Relaxed structures from a DFT study of Mg on B's site in BN (F-43m)

They can include metastable forms, forms that only their symmetry keeps from distorting, and reference structures, such as a clean host or a free molecule. Many lattices were held, and may come from another functional.

A supercell with the defect (31 B, 1 Mg and 32 N atoms, charge -1), relaxed in r2SCAN:
64
Lattice="0 7.2267 0 -7.2267 0 0 0 0 7.2267" pbc="T T T"
B -5.397 1.83 0.034
B -1.828 5.399 0.034
N -2.712 0.9 0.902
N -4.493 2.734 0.906
N -0.902 2.71 0.902
N -6.326 4.515 0.902
N -2.736 4.491 0.906
N -4.517 6.325 0.902
N -6.181 1.046 1.048
N -1.048 6.179 1.048
B -5.397 0.036 1.828
B -7.19 1.83 1.828
B -3.605 1.809 1.807
B -5.417 3.622 1.807
B -1.807 3.607 1.807
B -3.62 5.419 1.807
B -0.034 5.399 1.828
B -1.828 7.192 1.828
N -4.493 0.904 2.736
N -0.902 0.9 2.712
N -6.323 2.734 2.736
N -2.71 2.708 2.71
N -4.518 4.516 2.71
N -0.906 4.491 2.736
N -6.326 6.325 2.712
N -2.736 6.321 2.736
B -7.226 0.001 3.612
B -3.612 0.001 3.612
B -5.417 1.809 3.62
B -1.807 1.809 3.605
B -7.226 3.614 3.612
B -3.612 3.614 3.612
B -5.417 5.419 3.605
B -1.807 5.419 3.62
N -6.326 0.9 4.517
N -2.736 0.904 4.493
N -4.518 2.709 4.518
N -0.906 2.734 4.493
N -6.323 4.491 4.493
N -2.71 4.516 4.518
N -4.493 6.321 4.493
N -0.902 6.325 4.517
B -1.828 0.036 5.397
B -3.62 1.809 5.417
B -0.034 1.829 5.397
B -5.417 3.607 5.417
B -1.807 3.622 5.417
B -7.19 5.399 5.397
B -3.605 5.419 5.417
B -5.397 7.192 5.397
N -1.048 1.046 6.181
N -6.181 6.179 6.181
N -4.517 0.9 6.326
N -6.326 2.71 6.326
N -2.736 2.734 6.322
N -4.493 4.491 6.322
N -0.902 4.515 6.326
N -2.712 6.325 6.326
Mg -7.226 0.001 7.226
B -3.612 0.001 7.226
B -1.828 1.829 7.19
B -7.226 3.614 7.226
B -3.612 3.614 7.226
B -5.397 5.399 7.19

A supercell with the defect (107 B, 1 Mg and 108 N atoms, charge -1), relaxed in r2SCAN:
216
Lattice="0 10.84 0 -10.84 0 0 0 0 10.84" pbc="T T T"
B -7.229 0 0
B -3.611 0 0
Mg 0 0 0
B -9.007 1.833 0.037
B -5.42 1.808 0
B -7.214 3.626 0.005
B 0 3.612 0
B -9.032 5.42 0
B -5.42 5.42 0
B -1.808 5.42 0
B -3.626 7.214 0.005
B 0 7.229 0
B -5.42 9.032 0
B -1.832 9.008 0.037
N -6.32 0.906 0.906
N -2.715 0.901 0.901
N -8.092 2.748 0.91
N -4.519 2.713 0.904
N -0.901 2.715 0.901
N -9.934 4.52 0.906
N -6.315 4.525 0.905
N -2.714 4.519 0.904
N -8.127 6.321 0.904
N -4.525 6.315 0.905
N -0.906 6.32 0.906
N -9.939 8.125 0.901
N -6.321 8.126 0.904
N -2.748 8.092 0.909
N -8.125 9.939 0.901
N -4.52 9.934 0.906
N -9.787 1.053 1.053
N -1.053 9.787 1.053
B -9.007 0.037 1.833
B -5.42 0 1.808
B -10.803 1.833 1.833
B -7.214 1.816 1.816
B -3.61 1.803 1.803
B -9.024 3.626 1.816
B -5.417 3.616 1.808
B -1.803 3.61 1.803
B -7.224 5.423 1.808
B -3.616 5.417 1.808
B 0 5.42 1.808
B -9.037 7.23 1.803
B -5.423 7.224 1.808
B -1.816 7.214 1.816
B -7.23 9.037 1.803
B -3.626 9.024 1.816
B -0.037 9.008 1.832
B -1.832 10.803 1.832
N -8.092 0.909 2.748
N -4.519 0.904 2.714
N -0.901 0.901 2.715
N -9.931 2.748 2.748
N -6.315 2.717 2.717
N -2.709 2.709 2.709
N -8.123 4.525 2.717
N -4.516 4.516 2.712
N -0.904 4.519 2.714
N -9.936 6.321 2.714
N -6.324 6.324 2.712
N -2.717 6.315 2.717
N -8.131 8.131 2.709
N -4.525 8.123 2.717
N -0.909 8.092 2.748
N -9.939 9.939 2.715
N -6.321 9.936 2.714
N -2.748 9.931 2.748
B -7.214 0.005 3.626
B 0 0 3.611
B -9.024 1.816 3.626
B -5.417 1.809 3.616
B -1.803 1.803 3.61
B -10.835 3.626 3.626
B -7.223 3.617 3.617
B -3.612 3.612 3.612
B -9.032 5.423 3.616
B -5.42 5.42 3.614
B -1.808 5.417 3.616
B -7.228 7.228 3.612
B -3.617 7.223 3.617
B -0.005 7.214 3.626
B -9.037 9.037 3.61
B -5.423 9.032 3.616
B -1.816 9.024 3.626
B -3.626 10.835 3.626
N -9.934 0.906 4.52
N -6.315 0.905 4.525
N -2.714 0.904 4.519
N -8.123 2.717 4.525
N -4.516 2.712 4.516
N -0.904 2.713 4.519
N -9.935 4.525 4.525
N -6.321 4.519 4.519
N -2.712 4.516 4.516
N -8.128 6.324 4.516
N -4.519 6.321 4.519
N -0.905 6.315 4.525
N -9.936 8.126 4.519
N -6.324 8.128 4.516
N -2.717 8.123 4.525
N -8.127 9.936 4.519
N -4.525 9.935 4.525
N -0.906 9.934 4.52
B -9.032 0 5.42
B -5.42 0 5.42
B -1.808 0 5.42
B -7.224 1.808 5.423
B -3.616 1.809 5.417
B 0 1.808 5.42
B -9.032 3.616 5.423
B -5.42 3.614 5.42
B -1.808 3.616 5.417
B -7.226 5.42 5.42
B -3.614 5.42 5.42
B 0 5.42 5.42
B -9.032 7.224 5.417
B -5.42 7.226 5.42
B -1.808 7.224 5.423
B -7.224 9.032 5.417
B -3.616 9.032 5.423
B 0 9.032 5.42
N -8.127 0.904 6.321
N -4.525 0.905 6.315
N -0.906 0.906 6.32
N -9.936 2.713 6.321
N -6.324 2.712 6.324
N -2.717 2.717 6.315
N -8.128 4.516 6.324
N -4.519 4.519 6.321
N -0.905 4.525 6.315
N -9.935 6.315 6.315
N -6.321 6.321 6.321
N -2.712 6.324 6.324
N -8.123 8.123 6.315
N -4.516 8.128 6.324
N -0.904 8.126 6.321
N -9.934 9.934 6.32
N -6.315 9.935 6.315
N -2.714 9.936 6.321
B -3.626 0.005 7.214
B 0 0 7.229
B -9.037 1.803 7.23
B -5.423 1.808 7.224
B -1.816 1.816 7.214
B -7.228 3.612 7.228
B -3.617 3.617 7.223
B -0.005 3.626 7.214
B -9.032 5.417 7.224
B -5.42 5.42 7.226
B -1.808 5.423 7.224
B -10.835 7.214 7.214
B -7.223 7.223 7.223
B -3.612 7.228 7.228
B -9.024 9.024 7.214
B -5.417 9.032 7.224
B -1.803 9.037 7.23
B -7.214 10.835 7.214
N -9.939 0.901 8.125
N -6.321 0.904 8.127
N -2.748 0.909 8.092
N -8.131 2.709 8.131
N -4.525 2.717 8.123
N -0.91 2.748 8.092
N -9.936 4.519 8.127
N -6.324 4.516 8.128
N -2.717 4.525 8.123
N -8.123 6.315 8.123
N -4.516 6.324 8.128
N -0.904 6.321 8.127
N -9.931 8.092 8.092
N -6.315 8.123 8.123
N -2.709 8.131 8.131
N -8.092 9.93 8.092
N -4.519 9.936 8.127
N -0.901 9.939 8.125
B -5.42 0 9.032
B -1.833 0.037 9.007
B -7.23 1.803 9.037
B -3.626 1.816 9.024
B -0.037 1.833 9.007
B -9.037 3.61 9.037
B -5.423 3.616 9.032
B -1.816 3.626 9.024
B -7.224 5.417 9.032
B -3.616 5.423 9.032
B 0 5.42 9.032
B -9.024 7.214 9.024
B -5.417 7.224 9.032
B -1.803 7.23 9.037
B -10.803 9.007 9.007
B -7.214 9.024 9.024
B -3.61 9.037 9.037
B -9.007 10.803 9.007
N -1.053 1.053 9.787
N -9.787 9.787 9.787
N -8.125 0.901 9.939
N -4.52 0.906 9.934
N -9.939 2.715 9.939
N -6.321 2.713 9.936
N -2.748 2.748 9.931
N -8.127 4.519 9.936
N -4.525 4.525 9.935
N -0.906 4.52 9.934
N -9.934 6.32 9.934
N -6.315 6.315 9.935
N -2.714 6.321 9.936
N -8.092 8.092 9.931
N -4.519 8.126 9.936
N -0.901 8.125 9.939
N -6.32 9.934 9.934
N -2.715 9.939 9.939
B -1.833 1.833 10.803
B -3.626 3.626 10.835
B -7.214 7.214 10.835
B -9.007 9.007 10.803

A supercell with the defect (31 B, 1 Mg and 32 N atoms, charge -1), relaxed in HSE06 with r2SCAN's correction to the forces for the k-mesh:
64
Lattice="0 7.1949 0 -7.1949 0 0 0 0 7.1949" pbc="T T T"
Mg -7.194 0.001 -0.001
B -5.372 1.823 0.033
B -1.821 5.374 0.033
N -2.7 0.896 0.898
N -4.472 2.722 0.902
N -0.898 2.698 0.898
N -6.298 4.495 0.898
N -2.724 4.47 0.902
N -4.497 6.296 0.898
N -6.151 1.044 1.045
N -1.046 6.149 1.046
B -5.372 0.035 1.821
B -7.16 1.823 1.821
B -3.59 1.801 1.8
B -5.393 3.605 1.8
B -1.8 3.592 1.8
B -3.603 5.395 1.8
B -0.033 5.374 1.821
B -1.821 7.162 1.821
N -4.472 0.9 2.724
N -0.898 0.896 2.7
N -6.295 2.722 2.724
N -2.699 2.697 2.699
N -4.498 4.496 2.699
N -0.902 4.47 2.724
N -6.298 6.296 2.7
N -2.724 6.293 2.724
B -7.194 0.001 3.596
B -3.597 0.001 3.597
B -5.393 1.801 3.603
B -1.8 1.801 3.59
B -7.194 3.598 3.597
B -3.596 3.598 3.596
B -5.393 5.395 3.59
B -1.8 5.395 3.603
N -6.298 0.897 4.497
N -2.724 0.9 4.473
N -4.498 2.697 4.498
N -0.902 2.722 4.472
N -6.295 4.471 4.473
N -2.699 4.496 4.498
N -4.472 6.293 4.472
N -0.898 6.296 4.497
B -1.821 0.035 5.372
B -3.603 1.801 5.393
B -0.033 1.823 5.372
B -5.393 3.592 5.393
B -1.8 3.605 5.393
B -7.16 5.374 5.372
B -3.59 5.395 5.393
B -5.372 7.162 5.372
N -1.045 1.044 6.151
N -6.151 6.15 6.151
N -4.497 0.897 6.298
N -6.298 2.698 6.298
N -2.724 2.722 6.295
N -4.473 4.471 6.295
N -0.898 4.495 6.298
N -2.7 6.296 6.298
B -3.596 0.001 7.194
B -1.821 1.823 7.16
B -7.194 3.598 7.194
B -3.597 3.598 7.194
B -5.372 5.374 7.16

A supercell with the defect (31 B, 1 Mg and 32 N atoms, charge -1), relaxed in PBEsol with r2SCAN's correction to the forces for the k-mesh:
64
Lattice="0 7.2134 0 -7.2134 0 0 0 0 7.2134" pbc="T T T"
Mg -7.213 0.001 -0.001
B -5.386 1.827 0.032
B -1.825 5.388 0.032
N -2.707 0.899 0.901
N -4.484 2.729 0.904
N -0.901 2.705 0.901
N -6.315 4.507 0.901
N -2.732 4.482 0.905
N -4.509 6.313 0.901
N -6.166 1.047 1.049
N -1.05 6.164 1.049
B -5.386 0.034 1.825
B -7.18 1.827 1.825
B -3.599 1.806 1.804
B -5.407 3.614 1.804
B -1.804 3.601 1.804
B -3.612 5.409 1.804
B -0.032 5.388 1.825
B -1.825 7.182 1.825
N -4.484 0.902 2.731
N -0.901 0.899 2.707
N -6.311 2.729 2.731
N -2.706 2.704 2.706
N -4.51 4.508 2.706
N -0.905 4.482 2.732
N -6.315 6.313 2.707
N -2.732 6.309 2.732
B -7.212 0.001 3.606
B -3.606 0.001 3.606
B -5.407 1.806 3.612
B -1.804 1.806 3.599
B -7.212 3.608 3.606
B -3.606 3.608 3.606
B -5.407 5.409 3.599
B -1.804 5.409 3.612
N -6.315 0.899 4.509
N -2.731 0.902 4.484
N -4.51 2.704 4.51
N -0.904 2.729 4.484
N -6.311 4.482 4.484
N -2.706 4.508 4.51
N -4.484 6.309 4.484
N -0.901 6.313 4.509
B -1.825 0.034 5.386
B -3.612 1.806 5.407
B -0.032 1.827 5.386
B -5.407 3.601 5.407
B -1.804 3.614 5.407
B -7.18 5.388 5.386
B -3.599 5.409 5.407
B -5.386 7.182 5.386
N -1.049 1.047 6.166
N -6.166 6.165 6.166
N -4.509 0.899 6.315
N -6.315 2.705 6.315
N -2.731 2.729 6.311
N -4.484 4.482 6.311
N -0.901 4.507 6.315
N -2.707 6.313 6.315
B -3.606 0.001 7.212
B -1.825 1.827 7.18
B -7.212 3.608 7.212
B -3.606 3.608 7.212
B -5.386 5.388 7.18
